Relaxed structures: In8PAs7

In In8PAs7, one In atom in 16 (site 3 of 5) was replaced by Fe, Ga or Hg. All runs used one cell of 32 atoms, in which the atoms and the lattice relaxed.

In8PAs7 (Amm2), relaxed in r2SCAN:
{"group": "Amm2", "cell": {"a": 4.304, "b": 17.206, "c": 12.154}, "sites": [["As", "2b", 0.5, 0, 0.1246], ["As", "4d", 0, 0.124, 0.3778], ["As", "4d", 0, 0.1242, 0.8723], ["As", "4e", 0.5, 0.2498, 0.1249], ["In", "2a", 0, 0, 0.2503], ["In", "2a", 0, 0, 0.744], ["In", "4d", 0, 0.2487, 0.2509], ["In", "4e", 0.5, 0.1222, 0.5038], ["In", "4e", 0.5, 0.1248, 0.9981], ["P", "2b", 0.5, 0, 0.6257]]}

In8PAs7 (Amm2), relaxed in PBEsol:
{"group": "Amm2", "cell": {"a": 4.29, "b": 17.15, "c": 12.107}, "sites": [["As", "2b", 0.5, 0, 0.1246], ["As", "4d", 0, 0.124, 0.3779], ["As", "4d", 0, 0.1242, 0.8721], ["As", "4e", 0.5, 0.2498, 0.1248], ["In", "2a", 0, 0, 0.2504], ["In", "2a", 0, 0, 0.7437], ["In", "4d", 0, 0.2487, 0.2509], ["In", "4e", 0.5, 0.122, 0.504], ["In", "4e", 0.5, 0.1248, 0.998], ["P", "2b", 0.5, 0, 0.6258]]}

In8PAs7 (Amm2), relaxed in r2SCAN+rVV10:
{"group": "Amm2", "cell": {"a": 4.286, "b": 17.133, "c": 12.102}, "sites": [["As", "2b", 0.5, 0, 0.1246], ["As", "4d", 0, 0.124, 0.3778], ["As", "4d", 0, 0.1242, 0.8722], ["As", "4e", 0.5, 0.2498, 0.1249], ["In", "2a", 0, 0, 0.2503], ["In", "2a", 0, 0, 0.744], ["In", "4d", 0, 0.2487, 0.2509], ["In", "4e", 0.5, 0.1222, 0.5038], ["In", "4e", 0.5, 0.1248, 0.9981], ["P", "2b", 0.5, 0, 0.6258]]}

In8PAs7 (Amm2), relaxed in HSE06:
{"group": "Amm2", "cell": {"a": 4.3, "b": 17.203, "c": 12.166}, "sites": [["As", "2b", 0.5, 0, 0.1245], ["As", "4d", 0, 0.124, 0.3777], ["As", "4d", 0, 0.1242, 0.8723], ["As", "4e", 0.5, 0.2499, 0.1248], ["In", "2a", 0, 0, 0.2503], ["In", "2a", 0, 0, 0.744], ["In", "4d", 0, 0.2487, 0.2509], ["In", "4e", 0.5, 0.1221, 0.5038], ["In", "4e", 0.5, 0.1249, 0.9982], ["P", "2b", 0.5, 0, 0.6257]]}

In8PAs7 (Amm2), relaxed in HISS:
{"group": "Amm2", "cell": {"a": 4.269, "b": 17.081, "c": 12.079}, "sites": [["As", "2b", 0.5, 0, 0.1245], ["As", "4d", 0, 0.124, 0.3777], ["As", "4d", 0, 0.1242, 0.8723], ["As", "4e", 0.5, 0.2499, 0.1249], ["In", "2a", 0, 0, 0.2503], ["In", "2a", 0, 0, 0.744], ["In", "4d", 0, 0.2487, 0.2509], ["In", "4e", 0.5, 0.1222, 0.5038], ["In", "4e", 0.5, 0.1249, 0.9982], ["P", "2b", 0.5, 0, 0.6256]]}

Fe substituting for In (site 3 of 5) in In8PAs7 (Amm2), 1 in 16, spin-polarized, relaxed in r2SCAN:
32
Lattice="-8.5707 0 0 4.2853 -8.5558 6.0416 -4.2853 8.5563 6.0423" pbc="T T T"
As -4.286 -2.127 1.55
As 0.001 -2.127 1.55
As -8.57 2.101 1.554
As -4.286 2.101 1.554
In -4.314 -4.283 3.057
In 0.029 -4.283 3.057
In -8.55 -0.021 3.137
In -4.306 -0.021 3.137
As -2.143 -4.284 4.548
P -2.143 -0.004 4.54
As -10.713 4.285 4.522
As -6.428 4.29 4.491
P -6.428 -0.112 4.633
As -6.428 -4.146 4.658
Fe -6.428 -2.062 5.981
In -2.143 -2.095 6.023
In -6.428 2.093 5.994
In -2.143 2.099 5.999
In -2.143 -6.432 6.069
In 2.143 -6.417 6.052
In -10.713 6.418 6.064
In -6.428 6.419 6.061
As -4.417 -2.125 7.403
As 0.131 -2.125 7.403
As -8.575 2.146 7.533
As -4.281 2.146 7.533
In -4.304 -4.232 9.009
In 0.018 -4.232 9.009
In -8.552 -0.029 9.016
In -4.304 -0.029 9.016
As -2.143 -0.009 10.535
As -6.428 -0.007 10.566

Fe substituting for In (site 3 of 5) in In8PAs7 (Amm2), 1 in 16, spin-polarized, relaxed in PBEsol:
32
Lattice="-8.5106 0 0 4.2553 -8.5148 6.0213 -4.2553 8.5155 6.0223" pbc="T T T"
As -4.259 -2.116 1.553
As 0.004 -2.116 1.553
As -8.513 2.089 1.553
As -4.253 2.089 1.553
In -4.297 -4.266 3.053
In 0.042 -4.266 3.053
In -8.48 -0.02 3.141
In -4.286 -0.02 3.141
As -2.128 -4.26 4.537
P -2.128 -0.009 4.528
As -10.638 4.264 4.508
As -6.383 4.275 4.469
As -6.383 -4.083 4.682
P -6.383 -0.145 4.651
Fe -6.383 -2.042 5.946
In 2.128 -6.381 6.019
In -2.128 -2.083 6.016
In -6.383 2.077 5.96
In -2.128 2.082 5.977
In -10.638 6.388 6.043
In -6.383 6.389 6.045
In -2.128 -6.398 6.051
As -4.438 -2.117 7.347
As 0.182 -2.117 7.347
As -8.513 2.135 7.509
As -4.253 2.135 7.509
In -4.277 -4.2 8.969
In 0.021 -4.2 8.969
In -4.277 -0.043 8.974
In 0.022 -0.043 8.974
As -6.383 -0.006 10.532
As -2.128 -0.014 10.492

Fe substituting for In (site 3 of 5) in In8PAs7 (Amm2), 1 in 16, spin-polarized, relaxed in r2SCAN+rVV10:
32
Lattice="-8.5356 0 0 4.2678 -8.5196 6.0149 -4.2678 8.5199 6.0153" pbc="T T T"
As -4.269 -2.118 1.545
As 0.001 -2.118 1.545
As -8.536 2.091 1.548
As -4.268 2.091 1.548
In -4.298 -4.266 3.045
In 0.03 -4.266 3.045
In -8.514 -0.02 3.125
In -4.289 -0.02 3.125
As -2.134 -4.266 4.528
P -2.134 -0.005 4.52
As -10.67 4.268 4.501
As -6.402 4.274 4.468
As -6.402 -4.128 4.641
P -6.402 -0.111 4.615
In -2.134 -6.404 6.043
In 2.134 -6.392 6.025
Fe -6.402 -2.053 5.953
In -2.134 -2.087 5.998
In -6.402 2.087 5.966
In -2.134 2.09 5.972
In -10.67 6.391 6.038
In -6.402 6.392 6.036
As -4.401 -2.117 7.367
As 0.133 -2.117 7.367
As -8.54 2.137 7.499
As -4.264 2.137 7.499
In -4.287 -4.213 8.968
In 0.019 -4.213 8.968
In -8.516 -0.03 8.974
In -4.287 -0.03 8.974
As -6.402 -0.007 10.519
As -2.134 -0.011 10.486

Fe substituting for In (site 3 of 5) in In8PAs7 (Amm2), 1 in 16, spin-polarized, relaxed in HSE06:
32
Lattice="-8.5674 0 0 4.2837 -8.5622 6.05 -4.2837 8.5603 6.0473" pbc="T T T"
As -4.284 -2.128 1.55
As 0 -2.128 1.55
As -8.566 2.103 1.555
As -4.285 2.103 1.555
In -4.308 -4.285 3.056
In 0.024 -4.285 3.056
In -8.55 -0.02 3.136
In -4.301 -0.02 3.136
P -2.142 -0.003 4.543
As -10.709 4.286 4.528
As -6.426 4.289 4.499
As -2.142 -4.288 4.552
P -6.426 -0.098 4.626
As -6.426 -4.167 4.651
Fe -6.426 -2.066 5.991
In -2.142 -2.096 6.02
In -6.426 2.094 6.003
In -2.142 2.098 6.005
In -2.142 -6.436 6.076
In 2.142 -6.424 6.064
In -10.709 6.421 6.07
In -6.426 6.422 6.063
As -4.397 -2.129 7.427
As 0.113 -2.129 7.427
As -8.572 2.145 7.541
As -4.279 2.145 7.541
In -4.301 -4.242 9.025
In 0.017 -4.242 9.025
In -8.55 -0.025 9.03
In -4.301 -0.025 9.03
As -6.426 -0.009 10.58
As -2.142 -0.009 10.551

Fe substituting for In (site 3 of 5) in In8PAs7 (Amm2), 1 in 16, spin-polarized, relaxed in HISS:
32
Lattice="-8.509 0 0 4.2545 -8.5081 6.0111 -4.2545 8.5037 6.0049" pbc="T T T"
As -4.255 -2.115 1.539
As 0 -2.115 1.539
As -8.507 2.089 1.543
As -4.257 2.089 1.543
In -4.275 -4.256 3.033
In 0.021 -4.256 3.033
In -8.493 -0.019 3.111
In -4.271 -0.019 3.111
As -2.127 -4.262 4.521
P -2.127 -0.003 4.511
As -10.636 4.256 4.497
As -6.382 4.26 4.47
As -6.382 -4.154 4.611
P -6.382 -0.087 4.588
In -2.127 -6.395 6.035
In 2.127 -6.386 6.027
Fe -6.382 -2.057 5.954
In -2.127 -2.084 5.974
In -6.382 2.082 5.964
In -2.127 2.084 5.964
In -10.636 6.378 6.027
In -6.382 6.38 6.021
As -4.353 -2.118 7.388
As 0.098 -2.118 7.388
As -8.514 2.129 7.49
As -4.249 2.129 7.49
In -4.271 -4.221 8.968
In 0.016 -4.221 8.968
In -8.492 -0.022 8.972
In -4.272 -0.022 8.972
As -6.382 -0.011 10.51
As -2.127 -0.012 10.481

Ga substituting for In (site 3 of 5) in In8PAs7 (Amm2), 1 in 16, relaxed in r2SCAN:
32
Lattice="-8.57 0 0 4.285 -8.5576 6.0479 -4.285 8.5612 6.0529" pbc="T T T"
As -4.282 -2.126 1.544
As -0.003 -2.126 1.544
As -8.566 2.099 1.562
As -4.289 2.099 1.562
In -4.307 -4.278 3.053
In 0.022 -4.278 3.053
In -8.552 -0.026 3.137
In -4.303 -0.026 3.137
As -2.143 -4.287 4.548
P -2.143 0.002 4.54
As -10.713 4.287 4.533
As -6.428 4.286 4.496
As -6.428 -4.172 4.639
P -6.428 -0.105 4.63
Ga -6.428 -2.081 6.005
In -2.143 -2.094 6.009
In -6.428 2.093 6.008
In -2.143 2.101 6.009
In -2.143 -6.431 6.078
In 2.143 -6.419 6.072
In -10.713 6.423 6.074
In -6.428 6.423 6.058
As -4.385 -2.119 7.438
As 0.1 -2.119 7.438
As -8.575 2.154 7.543
As -4.28 2.154 7.543
In -4.306 -4.239 9.024
In 0.021 -4.239 9.024
In -8.55 -0.013 9.034
In -4.305 -0.013 9.034
As -6.428 0 10.586
As -2.143 0.003 10.551

Ga substituting for In (site 3 of 5) in In8PAs7 (Amm2), 1 in 16, relaxed in PBEsol:
32
Lattice="-8.542 0 0 4.271 -8.5313 6.0274 -4.271 8.5336 6.0307" pbc="T T T"
As -4.268 -2.119 1.541
As -0.003 -2.119 1.541
As -8.539 2.092 1.558
As -4.274 2.092 1.558
In -4.295 -4.266 3.042
In 0.024 -4.266 3.042
In -8.523 -0.025 3.129
In -4.29 -0.025 3.129
As -2.135 -4.274 4.533
P -2.135 0.001 4.523
As -10.677 4.273 4.518
As -6.406 4.272 4.479
As -6.406 -4.162 4.623
P -6.406 -0.102 4.611
Ga -6.406 -2.072 5.982
In -2.135 -2.085 5.987
In -6.406 2.085 5.983
In -2.135 2.091 5.985
In -6.406 6.403 6.036
In -2.135 -6.41 6.059
In 2.135 -6.401 6.052
In -10.677 6.403 6.054
As -4.369 -2.113 7.411
As 0.098 -2.113 7.411
As -8.547 2.145 7.515
As -4.266 2.145 7.515
In -4.292 -4.225 8.992
In 0.021 -4.225 8.992
In -8.523 -0.014 9.002
In -4.29 -0.014 9.002
As -6.406 -0.001 10.549
As -2.135 0.002 10.513

Ga substituting for In (site 3 of 5) in In8PAs7 (Amm2), 1 in 16, relaxed in r2SCAN+rVV10:
32
Lattice="-8.5342 0 0 4.2671 -8.5212 6.022 -4.2671 8.5248 6.027" pbc="T T T"
As -4.264 -2.117 1.538
As -0.003 -2.117 1.538
As -8.531 2.089 1.556
As -4.271 2.089 1.556
In -4.291 -4.261 3.041
In 0.023 -4.261 3.041
In -8.515 -0.026 3.125
In -4.286 -0.026 3.125
As -2.134 -4.27 4.529
P -2.134 0.002 4.521
As -10.668 4.27 4.514
As -6.401 4.269 4.474
As -6.401 -4.155 4.621
P -6.401 -0.104 4.611
In 2.134 -6.394 6.046
Ga -6.401 -2.072 5.979
In -2.134 -2.085 5.984
In -6.401 2.086 5.981
In -2.134 2.092 5.983
In -10.668 6.396 6.049
In -6.401 6.396 6.032
In -2.134 -6.403 6.053
As -4.367 -2.11 7.405
As 0.1 -2.11 7.405
As -8.539 2.145 7.511
As -4.262 2.145 7.511
In -4.289 -4.22 8.984
In 0.022 -4.22 8.984
In -8.514 -0.013 8.995
In -4.287 -0.013 8.995
As -6.401 0 10.541
As -2.134 0.003 10.504

Ga substituting for In (site 3 of 5) in In8PAs7 (Amm2), 1 in 16, relaxed in HSE06:
32
Lattice="-8.5645 0 0 4.2823 -8.558 6.0541 -4.2823 8.5612 6.0586" pbc="T T T"
As -4.28 -2.126 1.546
As -0.002 -2.126 1.546
As -8.561 2.101 1.563
As -4.286 2.101 1.563
In -4.303 -4.279 3.053
In 0.021 -4.279 3.053
In -8.548 -0.025 3.138
In -4.299 -0.025 3.138
P -2.141 0.002 4.545
As -10.706 4.287 4.538
As -6.423 4.285 4.503
As -2.141 -4.286 4.553
As -6.423 -4.177 4.638
P -6.423 -0.099 4.628
Ga -6.423 -2.08 6.01
In -2.141 -2.092 6.014
In -6.423 2.091 6.014
In -2.141 2.099 6.014
In -2.141 -6.43 6.083
In 2.141 -6.418 6.078
In -10.706 6.423 6.079
In -6.423 6.423 6.064
As -4.377 -2.119 7.451
As 0.095 -2.119 7.451
As -8.57 2.151 7.55
As -4.277 2.151 7.55
In -4.302 -4.241 9.035
In 0.02 -4.241 9.035
In -8.546 -0.013 9.045
In -4.301 -0.013 9.045
As -6.423 0 10.597
As -2.141 0.003 10.565

Ga substituting for In (site 3 of 5) in In8PAs7 (Amm2), 1 in 16, relaxed in HISS:
32
Lattice="-8.5016 0 0 4.2508 -8.497 6.012 -4.2508 8.5 6.0163" pbc="T T T"
As -4.249 -2.111 1.535
As -0.002 -2.111 1.535
As -8.498 2.086 1.551
As -4.255 2.086 1.551
In -4.271 -4.249 3.031
In 0.02 -4.249 3.031
In -8.485 -0.024 3.115
In -4.268 -0.024 3.115
As -2.125 -4.255 4.521
P -2.125 0.002 4.513
As -10.627 4.256 4.506
As -6.376 4.255 4.472
As -6.376 -4.147 4.605
P -6.376 -0.099 4.597
In -2.125 -6.384 6.04
In 2.125 -6.372 6.035
Ga -6.376 -2.066 5.968
In -2.125 -2.078 5.973
In -6.376 2.076 5.972
In -2.125 2.085 5.972
In -10.627 6.377 6.037
In -6.376 6.377 6.023
As -4.345 -2.104 7.399
As 0.095 -2.104 7.399
As -8.507 2.135 7.498
As -4.246 2.135 7.498
In -4.27 -4.211 8.972
In 0.019 -4.211 8.972
In -8.483 -0.013 8.983
In -4.269 -0.013 8.983
As -6.376 0 10.523
As -2.125 0.003 10.491

Hg substituting for In (site 3 of 5) in In8PAs7 (Amm2), 1 in 16, relaxed in r2SCAN:
32
Lattice="-8.5418 0 0 4.2709 -8.6182 6.115 -4.2709 8.6087 6.1017" pbc="T T T"
As -4.273 -2.148 1.577
As 0.002 -2.148 1.577
As -8.551 2.149 1.558
As -4.262 2.149 1.558
In -8.534 0.01 3.121
In -4.278 0.01 3.121
As -6.406 -4.298 4.599
As -2.135 -4.312 4.586
P -6.406 0.024 4.551
P -2.135 -0.014 4.575
As -6.406 4.306 4.604
As -2.135 4.294 4.592
Hg -6.406 -2.05 5.987
In -6.406 2.087 6.047
In -2.135 -6.457 6.138
In 2.135 -6.438 6.114
In -2.135 -2.114 6.071
In -2.135 2.085 6.064
In -10.677 6.456 6.122
In -6.406 6.461 6.133
As -4.292 -2.153 7.613
As 0.021 -2.153 7.613
As -8.536 2.109 7.606
As -4.277 2.109 7.606
In -8.562 4.26 9.146
In -4.251 4.26 9.146
In -4.264 -4.28 9.153
In -0.007 -4.28 9.153
In -4.263 -0.031 9.157
In -0.008 -0.031 9.157
As -6.406 -0.007 10.704
As -2.135 -0.007 10.719

Hg substituting for In (site 3 of 5) in In8PAs7 (Amm2), 1 in 16, relaxed in PBEsol:
32
Lattice="-8.5109 0 0 4.2555 -8.583 6.0881 -4.2555 8.5785 6.0817" pbc="T T T"
As -4.258 -2.138 1.573
As 0.003 -2.138 1.573
As -8.52 2.142 1.554
As -4.246 2.142 1.554
In -8.503 0.011 3.114
In -4.263 0.011 3.114
P -6.383 0.016 4.539
As -6.383 -4.268 4.587
As -2.128 -4.291 4.568
P -2.128 -0.013 4.557
As -6.383 4.293 4.587
As -2.128 4.281 4.575
Hg -6.383 -2.04 5.968
In -6.383 2.078 6.021
In -2.128 2.077 6.038
In -2.128 -6.43 6.112
In 2.128 -6.411 6.088
In -2.128 -2.101 6.051
In -10.639 6.435 6.101
In -6.383 6.438 6.114
As -4.287 -2.14 7.573
As 0.032 -2.14 7.573
As -8.505 2.104 7.576
As -4.261 2.104 7.576
In -4.248 -4.257 9.114
In -0.007 -4.257 9.114
In -4.246 -0.032 9.12
In -0.009 -0.032 9.12
In -8.532 4.244 9.112
In -4.235 4.244 9.112
As -6.383 -0.001 10.661
As -2.128 -0.002 10.677

Hg substituting for In (site 3 of 5) in In8PAs7 (Amm2), 1 in 16, relaxed in r2SCAN+rVV10:
32
Lattice="-8.5018 0 0 4.2509 -8.5817 6.0898 -4.2509 8.5713 6.0751" pbc="T T T"
As -4.253 -2.139 1.572
As 0.002 -2.139 1.572
As -8.511 2.139 1.552
As -4.241 2.139 1.552
In -8.495 0.01 3.108
In -4.257 0.01 3.108
P -6.376 0.024 4.531
As -6.376 -4.277 4.582
As -2.125 -4.294 4.568
P -2.125 -0.016 4.557
As -6.376 4.289 4.584
As -2.125 4.275 4.572
In -2.125 -2.106 6.047
Hg -6.376 -2.038 5.96
In -6.376 2.079 6.021
In -2.125 2.076 6.037
In -2.125 -6.43 6.113
In 2.125 -6.409 6.088
In -10.627 6.428 6.096
In -6.376 6.434 6.107
As -4.275 -2.145 7.578
As 0.025 -2.145 7.578
As -8.496 2.099 7.574
As -4.257 2.099 7.574
In -4.244 -4.262 9.113
In -0.007 -4.262 9.113
In -4.243 -0.033 9.117
In -0.008 -0.033 9.117
In -8.521 4.239 9.107
In -4.231 4.239 9.107
As -6.376 -0.008 10.659
As -2.125 -0.007 10.673

Hg substituting for In (site 3 of 5) in In8PAs7 (Amm2), 1 in 16, relaxed in HSE06:
32
Lattice="-8.5645 0 0 4.2823 -8.5994 6.1102 -4.2823 8.5932 6.1015" pbc="T T T"
As -4.284 -2.141 1.572
As 0.002 -2.141 1.572
As -8.572 2.146 1.554
As -4.275 2.146 1.554
In -8.557 0.011 3.125
In -4.29 0.011 3.125
P -6.423 0.019 4.547
As -6.423 -4.289 4.588
As -2.141 -4.298 4.582
P -2.141 -0.013 4.571
As -6.423 4.297 4.599
As -2.141 4.289 4.586
Hg -6.423 -2.052 6.002
In -6.423 2.079 6.046
In -2.141 -6.443 6.133
In 2.141 -6.424 6.113
In -2.141 -2.105 6.081
In -2.141 2.083 6.061
In -10.706 6.444 6.124
In -6.423 6.447 6.135
As -4.303 -2.145 7.604
As 0.021 -2.145 7.604
As -8.559 2.109 7.599
As -4.288 2.109 7.599
In -4.274 -4.267 9.15
In -0.008 -4.267 9.15
In -8.582 4.254 9.147
In -4.265 4.254 9.147
In -4.274 -0.03 9.155
In -0.008 -0.03 9.155
As -6.423 -0.004 10.695
As -2.141 -0.004 10.71
